Relaxed structures: HfIr4Al3

One point defect at a time was put into HfIr4Al3: Hf vacancy; Al-on-Hf antisite; Ir vacancy. The perfect cell has 32 atoms. Its lattice was held, and the atoms relaxed.

HfIr4Al3 (P4/mmm), relaxed in r2SCAN:
{"group": "P4/mmm", "cell": {"a": 4.179, "c": 6.645}, "sites": [["Al", "1b", 0, 0, 0.5], ["Al", "1c", 0.5, 0.5, 0], ["Al", "1d", 0.5, 0.5, 0.5], ["Hf", "1a", 0, 0, 0], ["Ir", "4i", 0, 0.5, 0.2656]]}

A neutral Hf vacancy in HfIr4Al3 (P4/mmm), 32-atom cell, relaxed in r2SCAN:
{"group": "I4/mmm", "cell": {"a": 8.358, "c": 13.29}, "sites": [["Al", "4d", 0, 0.5, 0.25], ["Al", "4e", 0, 0, 0.2478], ["Al", "8f", 0.25, 0.25, 0.25], ["Al", "8h", 0.2359, 0.2359, 0], ["Hf", "2b", 0, 0, 0.5], ["Hf", "4c", 0, 0.5, 0], ["Ir", "16n", 0, 0.2486, 0.1325], ["Ir", "16n", 0, 0.2491, 0.3683]]}

A neutral Hf vacancy in HfIr4Al3 (P4/mmm), 32-atom cell, relaxed in PBEsol:
{"group": "I4/mmm", "cell": {"a": 8.326, "c": 13.287}, "sites": [["Al", "4d", 0, 0.5, 0.25], ["Al", "4e", 0, 0, 0.2481], ["Al", "8f", 0.25, 0.25, 0.25], ["Al", "8h", 0.2359, 0.2359, 0], ["Hf", "2b", 0, 0, 0.5], ["Hf", "4c", 0, 0.5, 0], ["Ir", "16n", 0, 0.2484, 0.1323], ["Ir", "16n", 0, 0.2491, 0.3686]]}

A neutral Al-on-Hf antisite in HfIr4Al3 (P4/mmm), 32-atom cell, relaxed in r2SCAN:
{"group": "I4/mmm", "cell": {"a": 8.358, "c": 13.29}, "sites": [["Al", "2a", 0, 0, 0], ["Al", "4d", 0, 0.5, 0.25], ["Al", "4e", 0, 0, 0.2489], ["Al", "8f", 0.25, 0.25, 0.25], ["Al", "8h", 0.2463, 0.2463, 0], ["Hf", "2b", 0, 0, 0.5], ["Hf", "4c", 0, 0.5, 0], ["Ir", "16n", 0, 0.2461, 0.1282], ["Ir", "16n", 0, 0.2498, 0.3664]]}

A neutral Al-on-Hf antisite in HfIr4Al3 (P4/mmm), 32-atom cell, relaxed in PBEsol:
{"group": "I4/mmm", "cell": {"a": 8.326, "c": 13.287}, "sites": [["Al", "2a", 0, 0, 0], ["Al", "4d", 0, 0.5, 0.25], ["Al", "4e", 0, 0, 0.2492], ["Al", "8f", 0.25, 0.25, 0.25], ["Al", "8h", 0.2466, 0.2466, 0], ["Hf", "2b", 0, 0, 0.5], ["Hf", "4c", 0, 0.5, 0], ["Ir", "16n", 0, 0.2461, 0.1283], ["Ir", "16n", 0, 0.2498, 0.3668]]}

A neutral Ir vacancy in HfIr4Al3 (P4/mmm), 32-atom cell, relaxed in r2SCAN:
{"group": "Imm2", "cell": {"a": 8.358, "b": 8.358, "c": 13.29}, "sites": [["Al", "4c", 0.2401, 0, 0.4952], ["Al", "4c", 0.2492, 0.5, 0.5019], ["Al", "4d", 0, 0.2427, 0.4964], ["Al", "4d", 0, 0.2495, 0.9994], ["Al", "4d", 0, 0.2529, 0.7494], ["Al", "4d", 0, 0.2536, 0.2496], ["Hf", "4c", 0.2421, 0, 0.2555], ["Hf", "4c", 0.2466, 0.5, 0.2499], ["Ir", "2a", 0, 0, 0.1195], ["Ir", "2a", 0, 0, 0.6202], ["Ir", "2a", 0, 0, 0.8819], ["Ir", "2b", 0, 0.5, 0.1129], ["Ir", "2b", 0, 0.5, 0.3864], ["Ir", "2b", 0, 0.5, 0.6219], ["Ir", "2b", 0, 0.5, 0.8826], ["Ir", "8e", 0.2495, 0.2496, 0.6165], ["Ir", "8e", 0.2497, 0.2505, 0.3828]]}

A neutral Ir vacancy in HfIr4Al3 (P4/mmm), 32-atom cell, relaxed in PBEsol:
{"group": "Imm2", "cell": {"a": 8.326, "b": 8.326, "c": 13.287}, "sites": [["Al", "4c", 0.2398, 0.5, 0.4949], ["Al", "4c", 0.2492, 0, 0.5019], ["Al", "4d", 0, 0.247, 0.7493], ["Al", "4d", 0, 0.2472, 0.2501], ["Al", "4d", 0, 0.2504, 0.9998], ["Al", "4d", 0, 0.2576, 0.4961], ["Hf", "4c", 0.2425, 0.5, 0.2554], ["Hf", "4c", 0.2469, 0, 0.2496], ["Ir", "2a", 0, 0, 0.1135], ["Ir", "2a", 0, 0, 0.3856], ["Ir", "2a", 0, 0, 0.6216], ["Ir", "2a", 0, 0, 0.883], ["Ir", "2b", 0, 0.5, 0.1197], ["Ir", "2b", 0, 0.5, 0.6202], ["Ir", "2b", 0, 0.5, 0.8819], ["Ir", "8e", 0.2493, 0.2503, 0.6167], ["Ir", "8e", 0.2498, 0.2509, 0.8826]]}
